Relaxed structures: NaBaTiBiO6

In NaBaTiBiO6 at 12 GPa, every Na atom was replaced by Li or K. Each began in the structure of NaBaTiBiO6, and the atoms and the lattice relaxed at 12 GPa within its symmetry.

NaBaTiBiO6 (F-43m), at 12 GPa, relaxed in PBE (VASP):
{"group": "F-43m", "cell": {"a": 7.981}, "sites": [["Ba", "4c", 0.25, 0.25, 0.25], ["Bi", "4a", 0, 0, 0], ["Na", "4d", 0.25, 0.25, 0.75], ["O", "24f", 0, 0, 0.2583], ["Ti", "4b", 0, 0, 0.5]]}

NaBaTiBiO6 (F-43m), at 12 GPa, relaxed in PBE+U (our DFT code):
{"group": "F-43m", "cell": {"a": 7.984}, "sites": [["Ba", "4c", 0.25, 0.25, 0.25], ["Bi", "4a", 0, 0, 0], ["Na", "4d", 0.25, 0.25, 0.75], ["O", "24f", 0, 0, 0.2578], ["Ti", "4b", 0, 0, 0.5]]}

LiBaTiBiO6 (F-43m), at 12 GPa, relaxed in PBE (VASP):
{"group": "F-43m", "cell": {"a": 7.961}, "sites": [["Ba", "4c", 0.25, 0.25, 0.25], ["Bi", "4a", 0, 0, 0], ["Li", "4d", 0.25, 0.25, 0.75], ["O", "24f", 0, 0, 0.2583], ["Ti", "4b", 0, 0, 0.5]]}

LiBaTiBiO6 (F-43m), at 12 GPa, relaxed in PBE+U (our DFT code):
{"group": "F-43m", "cell": {"a": 7.965}, "sites": [["Ba", "4c", 0.25, 0.25, 0.25], ["Bi", "4a", 0, 0, 0], ["Li", "4d", 0.25, 0.25, 0.75], ["O", "24f", 0, 0, 0.2578], ["Ti", "4b", 0, 0, 0.5]]}

KBaTiBiO6 (F-43m), at 12 GPa, relaxed in PBE (VASP):
{"group": "F-43m", "cell": {"a": 8.031}, "sites": [["Ba", "4c", 0.25, 0.25, 0.25], ["Bi", "4a", 0, 0, 0], ["K", "4d", 0.25, 0.25, 0.75], ["O", "24f", 0, 0, 0.2585], ["Ti", "4b", 0, 0, 0.5]]}

KBaTiBiO6 (F-43m), at 12 GPa, relaxed in PBE+U (our DFT code):
{"group": "F-43m", "cell": {"a": 8.032}, "sites": [["Ba", "4c", 0.25, 0.25, 0.25], ["Bi", "4a", 0, 0, 0], ["K", "4d", 0.25, 0.25, 0.75], ["O", "24f", 0, 0, 0.258], ["Ti", "4b", 0, 0, 0.5]]}
